Relaxed structures: ZrSSe

Sheets with different numbers of (100) layers were taken from layered ZrSSe, stacked as in the bulk. Indices refer to the conventional cell of the ordered crystal (C2/m). On the hexagonal axes of the simpler crystal in which S and Se aren't told apart, (100) is of the type {0001}. Each sheet stands free in vacuum, and its atoms and in-plane lattice relaxed.

ZrSSe (C2/m), relaxed in rev-vdW-DF2 (Quantum ESPRESSO):
{"group": "C2/m", "cell": {"a": 13.572, "b": 3.715, "c": 6.42, "beta": 117.36}, "sites": [["S", "4i", 0.1309, 0.5, 0.299], ["Se", "4i", 0.1161, 0, 0.7879], ["Zr", "4i", 0.2486, 0, 0.2533]]}

ZrSSe (C2/m), relaxed in LDA (CP2K):
{"group": "C2/m", "cell": {"a": 13.221, "b": 3.648, "c": 6.303, "beta": 117.61}, "sites": [["S", "4i", 0.1284, 0.5, 0.2964], ["Se", "4i", 0.1132, 0, 0.7851], ["Zr", "4i", 0.2488, 0, 0.2537]]}

A sheet of ZrSSe (C2/m), 1 layer, relaxed in r2SCAN+D3(BJ) (VASP):
6
Lattice="6.4622 0 0 0 3.7379 0 0 0 16.233" pbc="T T F"
Se 4.361 0 6.522
S 1.11 1.869 6.705
Zr 0.073 0 8.103
Zr 3.248 1.869 8.13
S 2.211 0 9.528
Se 5.422 1.869 9.711

A sheet of ZrSSe (C2/m), 1 layer, relaxed in rev-vdW-DF2 (Quantum ESPRESSO):
6
Lattice="6.4285 0 0 0 3.7208 0 0 0 16.233" pbc="T T F"
Se 4.338 0 6.502
S 1.104 1.86 6.691
Zr 0.071 0 8.098
Zr 3.232 1.86 8.135
S 2.199 0 9.542
Se 5.394 1.86 9.731

A sheet of ZrSSe (C2/m), 1 layer, relaxed in LDA (CP2K):
6
Lattice="6.3153 0 0 0 3.6565 0 0 0 16.233" pbc="T T F"
Se 4.262 0 6.514
S 1.083 1.828 6.707
Zr 0.069 0 8.101
Zr 3.176 1.828 8.132
S 2.162 0 9.526
Se 5.298 1.828 9.719

A sheet of ZrSSe (C2/m), 2 layers, relaxed in r2SCAN+D3(BJ) (VASP):
12
Lattice="6.4555 0 0 0 3.7339 0 0 0 22.2401" pbc="T T F"
Se 4.358 0 6.494
S 1.11 1.867 6.677
Zr 0.075 0 8.077
Zr 3.245 1.867 8.103
S 2.211 0 9.505
Se 5.416 1.867 9.681
Se 1.218 1.867 12.559
S 4.423 0 12.735
Zr 3.39 1.867 14.138
Zr 0.104 0 14.163
S 5.524 1.867 15.563
Se 2.276 0 15.746

A sheet of ZrSSe (C2/m), 2 layers, relaxed in rev-vdW-DF2 (Quantum ESPRESSO):
12
Lattice="6.4241 0 0 0 3.7177 0 0 0 22.2401" pbc="T T F"
Se 4.337 0 6.483
S 1.106 1.859 6.671
Zr 0.075 0 8.081
Zr 3.231 1.859 8.116
S 2.201 0 9.532
Se 5.392 1.859 9.712
Se 1.21 1.859 12.528
S 4.4 0 12.708
Zr 3.371 1.859 14.125
Zr 0.103 0 14.159
S 5.495 1.859 15.569
Se 2.265 0 15.757

A sheet of ZrSSe (C2/m), 2 layers, relaxed in LDA (CP2K):
12
Lattice="6.3094 0 0 0 3.6524 0 0 0 22.2401" pbc="T T F"
Se 4.258 0 6.588
S 1.083 1.826 6.778
Zr 0.071 0 8.177
Zr 3.17 1.826 8.204
S 2.161 0 9.613
Se 5.292 1.826 9.793
Se 1.192 1.826 12.447
S 4.323 0 12.627
Zr 3.314 1.826 14.036
Zr 0.103 0 14.063
S 5.401 1.826 15.462
Se 2.226 0 15.652
